Computed properties of MgCdTiSnO6 (R3)

MgCdTiSnO6 was built from CdSnO3 (R-3) by replacing 50% of the Sn by Ti in an ordered pattern, then replacing 50% of the Cd by Mg in an ordered pattern.

How was it computed?
The geometry is from PBEsol (Quantum ESPRESSO, 100 Ry cutoff) under symmetry constraints. Single-point runs followed with the hybrid HSE06 (VASP).

Computing times, on virtual CPUs of a shared server
Method | k-points | One run
PBEsol (Quantum ESPRESSO) | 6×6×6 | 3.2 min on 8 CPUs
r2SCAN (VASP) | 6×6×6 | not given
HSE06 (VASP) | 3×3×3 | not given
One run is the wall time to compute the 10-atom cell from scratch, at fixed geometry with those k-points, plus any analysis of its bands, orbitals and charges, which differs between methods.

Where are the atoms?
The crystal is trigonal (R3). Its primitive cell in JSON:
{"lattice_angstrom": [[0.0, 3.0547, -4.7709], [2.6454, -1.5273, -4.7709], [-2.6454, -1.5273, -4.7709]], "species": ["O", "O", "O", "O", "O", "O", "Mg", "Cd", "Ti", "Sn"], "fractional": [[0.2233, 0.9312, 0.5715], [0.0138, 0.4554, 0.7868], [0.4554, 0.7868, 0.0138], [0.5715, 0.2233, 0.9312], [0.9312, 0.5715, 0.2233], [0.7868, 0.0138, 0.4554], [0.6449, 0.6449, 0.6449], [0.3693, 0.3693, 0.3693], [0.8531, 0.8531, 0.8531], [0.1508, 0.1508, 0.1508]]}

What does the calculation predict?
Method | Band gap (eV) | Formation energy (eV/atom) | Volume per atom (Å³)
PBEsol | 2.59 | −2.222 | 11.57
HSE06 | 4.21 | n/a | n/a

In PBEsol the gap is indirect; the valence edge is mainly O p.

What is known of its stability?
At 0 K, the machine-learned potential MACE-MPA-0+D3(BJ) finds no imaginary vibration in a supercell of 80 atoms. Its PBEsol energy of mixing from Cd2TiSnO6 and Mg2TiSnO6 in the R3 structure is +6 meV/atom.